Computed properties of Sc6BiAs2Se3 (C2/m)

This crystal was built from Sc2AsSe (P4/mmm) by replacing 33.3% of the As by P in an ordered pattern, then replacing P by Bi.

Our DFT code relaxed the cell in r2SCAN, with our DFT code's soft PAW datasets, plane waves to 500 eV, Gaussian smearing of 0.1 eV. A copy was also relaxed with the hybrid HSE06 (our DFT code) and PBEsol (our DFT code).

Computing times, on virtual CPUs of a shared AMD EPYC server
Method | k-points | One run
r2SCAN (our DFT code) | 6×6×4 | 1.8 min on 1 CPU
PBEsol (our DFT code) | 6×6×4 | 67 s on 1 CPU
r2SCAN+SOC (our DFT code) | 6×6×4 | 67 s on 4 CPUs
HISS+SOC (our DFT code) | 6×6×4 | 6 min on 16 CPUs
HSE06 (our DFT code) | 6×6×4 | 64 s on 8 CPUs
One run is the wall time to compute the 12-atom cell from scratch, at fixed geometry with those k-points, plus any analysis of its bands, orbitals and charges, which differs between methods.

HSE06 tends to make a metal's bands too wide and its moments too large, so a GGA is often nearer to measurement. The density of states is a broadened average over interpolated bands, and can be 20% or more from the value at the Fermi level itself.

The crystal is monoclinic (C2/m). Its primitive cell in extended XYZ format, in Å:
12
Lattice="0 5.5745 0 6.2084 -2.7873 -0.0061 2.4689 0 -7.4649" pbc="T T T"
Sc 0.148 0 -0.077
Sc 4.962 0 -2.492
Sc 3.567 2.787 -4.902
Sc 2.406 2.787 -1.379
Sc 1.309 0 -3.599
Sc 6.196 0 -6.225
Bi 6.196 2.787 -6.225
As 2.543 0 -1.238
As 7.381 0 -3.747
Se 4.962 2.787 -2.492
Se 3.702 0 -4.974
Se 0.013 2.787 -0.004

Property | Method and value
Formation energy (eV/atom) | r2SCAN gives −1.601, HSE06 gives −1.564, PBEsol gives −1.441
Volume per atom (Å³) | r2SCAN gives 21.52, HSE06 gives 21.32, PBEsol gives 20.77
Bulk modulus (GPa) | HSE06 gives 86, PBEsol gives 86
Density of states within 0.4 eV of E_F (states/eV per atom) | r2SCAN gives 0.45, HSE06 gives 0.36, PBEsol gives 0.44
Shear modulus (GPa) | HSE06 gives 54, PBEsol gives 51
Debye temperature from elasticity (K) | HSE06 gives 370, PBEsol gives 358

It has no band gap in r2SCAN, and the states at the Fermi level are mainly Sc d. It has none in HISS+SOC or HSE06 either. LDA in the program GPAW has no result, as it didn't converge within the allowed steps.

At 0 K, r2SCAN finds no imaginary vibration at the zone centre.